Computed properties of In2Ga3As5 (Cm)

The starting structure is that of GaAs (F-43m), with 2/5 of the Ga replaced by In in one ordered arrangement.

VASP relaxed the cell in r2SCAN, with PBE PAW potentials (Ga_d, As, In_d), a 450 eV cutoff, Gaussian smearing of 0.02 eV. That geometry also served for the hybrid HSE06 (VASP). A copy was also relaxed with PBEsol (VASP).

Computing times, on virtual CPUs of a shared Intel Xeon server
Method | k-points | One run
r2SCAN (VASP) | 6×6×6 | not given
r2SCAN (GPAW) | 6×6×6 | 11 min on 8 CPUs
PBEsol (VASP) | 6×6×6 | not given
HSE06 (VASP) | 4×4×4 | not given
One run is the wall time to compute the 10-atom cell from scratch, at fixed geometry with those k-points, plus any analysis of its bands, orbitals and charges, which differs between methods.

Property | Method and value
Band gap (eV) | r2SCAN gives 0.42, HSE06 gives 0.81, PBEsol gives 0.00
Formation energy (eV/atom) | r2SCAN gives −0.414, PBEsol gives −0.252
Volume per atom (Å³) | r2SCAN gives 24.94, PBEsol gives 24.80
Bulk modulus (GPa) | PBEsol gives 63

In r2SCAN the gap is direct; the valence edge is mainly As p; the conduction edge is mainly As s and Ga s.

At 0 K, PBEsol finds no imaginary vibration at the zone centre.

{"space_group": "Cm (No. 8)", "abc_angstrom": [13.674, 4.127, 10.133], "angles": [90, 119.29, 90], "sites": [["Ga", "2a", 0.8061, 0, 0.2121], ["Ga", "2a", 0.5989, 0, 0.4001], ["Ga", "2a", 0.3934, 0, 0.5883], ["As", "2a", 0.7954, 0, 0.4487], ["As", "2a", 0.5872, 0, 0.6345], ["As", "2a", 0.4006, 0, 0.8345], ["As", "2a", 0.2154, 0, 0.0691], ["As", "2a", 0.0016, 0, 0.2617], ["In", "2a", 0.0041, 0, 0.003], ["In", "2a", 0.1973, 0, 0.798]]}